Relaxed structures: ZrRu3C

Shear strain was applied to ZrRu3C between [001] and [110]. The strain is the decrease of the right angle between them, in hundredths of a radian. Indices refer to the conventional cell of the ordered crystal (Pm-3m). Only the atoms relaxed in the strained cells.

ZrRu3C (Pm-3m), +1.5% shear strain between [001] and [110], relaxed in PBE (VASP):
{"group": "C2/m", "cell": {"a": 5.784, "b": 5.784, "c": 4.09, "beta": 90.86}, "sites": [["C", "2d", 0, 0.5, 0.5], ["Ru", "2b", 0, 0.5, 0], ["Ru", "4f", 0.25, 0.25, 0.5], ["Zr", "2a", 0, 0, 0]]}

ZrRu3C (Pm-3m), +3% shear strain between [001] and [110], relaxed in PBE (VASP):
{"group": "C2/m", "cell": {"a": 5.785, "b": 5.784, "c": 4.091, "beta": 91.72}, "sites": [["C", "2d", 0, 0.5, 0.5], ["Ru", "2b", 0, 0.5, 0], ["Ru", "4f", 0.25, 0.25, 0.5], ["Zr", "2a", 0, 0, 0]]}

ZrRu3C (Pm-3m), +4.5% shear strain between [001] and [110], relaxed in PBE (VASP):
{"group": "C2/m", "cell": {"a": 5.786, "b": 5.784, "c": 4.091, "beta": 92.58}, "sites": [["C", "2d", 0, 0.5, 0.5], ["Ru", "2b", 0, 0.5, 0], ["Ru", "4f", 0.25, 0.25, 0.5], ["Zr", "2a", 0, 0, 0]]}
